Computed properties of Ta2Nb4S15 (Cm)

This crystal was derived from Ta2O5 (Cm) by replacing 66.7% of the Ta by Nb in an ordered pattern, then replacing O by S.

The geometry is from r2SCAN (VASP, 520 eV cutoff) under symmetry constraints. Single-point runs followed with the hybrid HSE06@PBE (GPAW). Values from PBEsol (VASP) follow a separate relaxation.

Computing times, on virtual CPUs of a shared Intel Xeon server
Method | k-points | One run
r2SCAN (VASP) | 3×3×3 | not given
r2SCAN (GPAW) | 3×3×3 | 85 min on 8 CPUs
PBEsol (VASP) | 3×3×3 | not given
rSCAN (VASP) | 3×3×3 | not given
HSE06@PBE (GPAW) | 2×2×2 | 4.8 min on 8 CPUs
One run is the wall time to compute the 21-atom cell from scratch, at fixed geometry with those k-points, plus any analysis of its bands, orbitals and charges, which differs between methods.

The formation energy's elemental references include the S8 molecule.

The crystal is monoclinic, Cm (No. 8), with a = 15.375 Å, b = 8.553 Å, c = 8.578 Å, β = 120.4°. Its sites are S 2a (0.9802, 0, 0.112), 2a (0.8273, 0, 0.318), 4b (0.3683, 0.274, 0.654), 4b (0.1664, 0.271, 0.959), 4b (0.3677, 0.216, 0.044), 2a (0.7000, 0, 0.705), 4b (0.1166, 0.306, 0.285), 2a (0.4845, 0, 0.868), 2a (0.2790, 0, 0.298), 2a (0.1898, 0, 0.648), 2a (0.0506, 0, 0.842); Ta 4b (0.0099, 0.228, 0.968); Nb 2a (0.8020, 0, 0.033), 2a (0.7233, 0, 0.459), 2a (0.3184, 0, 0.592), 2a (0.2372, 0, 0.984). Ta has 7 S at 2.44 to 2.62 Å.

Band gap (eV): r2SCAN gives 0.48, HSE06@PBE gives 1.14, PBEsol gives 0.26
Formation energy (eV/atom): r2SCAN gives −0.858, PBEsol gives −0.739
Volume per atom (Å³): r2SCAN gives 23.16, PBEsol gives 22.41
Harmonic-mean electron mass (m_e): r2SCAN gives 0.636

In r2SCAN the gap is indirect; the valence edge is mainly S p; the conduction edge is mainly Nb d.

At 0 K, the machine-learned potential SevenNet-l3i5 finds no imaginary vibration at the zone centre.